Relaxed structures: Ti

Films of Ti with (11-20) faces were cut to different thicknesses. Each has the bulk's composition, and bare surfaces. The in-plane lattice was held at the bulk's, and all atoms relaxed.

The (11-20) surface of Ti (P63/mmc), 4.3 Å film, relaxed in PBEsol (VASP):
6
Lattice="4.5775 0 0 0 5.0175 0 0 0 15.8968" pbc="T T F"
Ti 3.433 1.093 6.588
Ti 1.144 3.925 6.588
Ti 1.144 1.586 7.948
Ti 3.433 3.431 7.948
Ti 3.433 1.093 9.309
Ti 1.144 3.925 9.309

The (11-20) surface of Ti (P63/mmc), 5.8 Å film, relaxed in PBEsol (VASP):
8
Lattice="4.5775 0 0 0 5.0175 0 0 0 17.3453" pbc="T T F"
Ti 3.433 1.007 6.616
Ti 1.144 4.01 6.616
Ti 1.144 1.685 7.993
Ti 3.433 3.333 7.993
Ti 3.433 0.824 9.352
Ti 1.144 4.193 9.352
Ti 1.144 1.501 10.729
Ti 3.433 3.516 10.729

The (11-20) surface of Ti (P63/mmc), 7.2 Å film, relaxed in PBEsol (VASP):
10
Lattice="4.5775 0 0 0 5.0175 0 0 0 18.7937" pbc="T T F"
Ti 3.433 1.008 6.612
Ti 1.144 4.009 6.612
Ti 1.144 1.69 7.988
Ti 3.433 3.328 7.988
Ti 3.433 0.861 9.397
Ti 1.144 4.156 9.397
Ti 1.144 1.69 10.806
Ti 3.433 3.328 10.806
Ti 3.433 1.008 12.181
Ti 1.144 4.009 12.181

The (11-20) surface of Ti (P63/mmc), 8.7 Å film, relaxed in PBEsol (VASP):
12
Lattice="4.5775 0 0 0 5.0175 0 0 0 20.2421" pbc="T T F"
Ti 3.433 1.004 6.607
Ti 1.144 4.014 6.607
Ti 1.144 1.693 7.985
Ti 3.433 3.325 7.985
Ti 3.433 0.863 9.391
Ti 1.144 4.154 9.391
Ti 1.144 1.645 10.851
Ti 3.433 3.372 10.851
Ti 3.433 0.816 12.257
Ti 1.144 4.201 12.257
Ti 1.144 1.505 13.635
Ti 3.433 3.512 13.635
